LiZrNiIn (P4/nmm)

LiZrNiIn was built from LiZrNiIn (F-43m) by rearranging the Zr and In atoms into a pattern of space group P4/nmm.

We optimised the atoms and lattice with plane-wave r2SCAN in our DFT code, keeping the symmetry. We then ran the hybrid HSE06 (our DFT code) on the result. For comparison we relaxed it with PBEsol (our DFT code) and the machine-learned potential MACE-MPA-0.

Computing times, on virtual CPUs of a shared AMD EPYC server
Method | k-points | One run
r2SCAN (our DFT code) | 8×8×6 | 52 s on 1 CPU
r2SCAN (VASP) | 8×8×6 | not given
PBEsol (our DFT code) | 8×8×6 | 26 s on 1 CPU
LAK (VASP) | 8×8×6 | not given
mTASK (VASP) | 8×8×6 | not given
HSE06 (our DFT code) | 7×7×5 | 75 s on 4 CPUs
MACE-MPA-0 | n/a | under 1 s on 1 CPU
PBEsol+DMFT (w2dynamics) | 8×8×6 | not given
One run is the wall time to compute the 8-atom cell from scratch, at fixed geometry with those k-points, plus any analysis of its bands, orbitals and charges, which differs between methods. DMFT's k-points and times are for primitive cells, which can have fewer atoms, and one run covers its bands and all the iterations of its loop.

The properties listed below are for a state with no moment on Ni. HSE06 tends to make a metal's bands too wide and its moments too large, so a GGA is often nearer to measurement. The density of states is a broadened average over interpolated bands, and can be 20% or more from the value at the Fermi level itself.

{"space_group": "P4/nmm (No. 129, origin choice 1)", "abc_angstrom": [4.652, 4.652, 6.266], "angles": [90, 90, 90], "sites": [["Li", "2c", 0, 0.5, 0.2171], ["Ni", "2c", 0.5, 0, 0.2899], ["Zr", "2b", 0, 0, 0.5], ["In", "2a", 0, 0, 0]]}

Formation energy (eV/atom): r2SCAN gives −0.248, PBEsol gives −0.242, MACE-MPA-0 gives −0.213
Volume per atom (Å³): r2SCAN gives 16.95, PBEsol gives 16.49, MACE-MPA-0 gives 17.05
Bulk modulus (GPa): PBEsol gives 83, MACE-MPA-0 gives 74
Density of states at E_F (states/eV per atom): r2SCAN gives 0.43, HSE06 gives 0.31, PBEsol gives 0.51
Shear modulus (GPa): PBEsol gives 41, MACE-MPA-0 gives 37
Debye temperature from elasticity (K): PBEsol gives 318, MACE-MPA-0 gives 304
Highest phonon at Γ (cm⁻¹): PBEsol gives 398, MACE-MPA-0 gives 363

It has no band gap in r2SCAN, and the states at the Fermi level are mainly Zr d and Ni d. It has none in HSE06 either. Dynamical mean-field theory (PBEsol+DMFT in w2dynamics; U = 8.5 eV and J = 0.93 eV on Ni d) describes the paramagnet at 600 K. Such results depend on U and J. The paramagnet is a Fermi liquid. It has a mass enhancement of 1.1 and no large unscreened d moment.

At 0 K, PBEsol finds no imaginary vibration at the zone centre.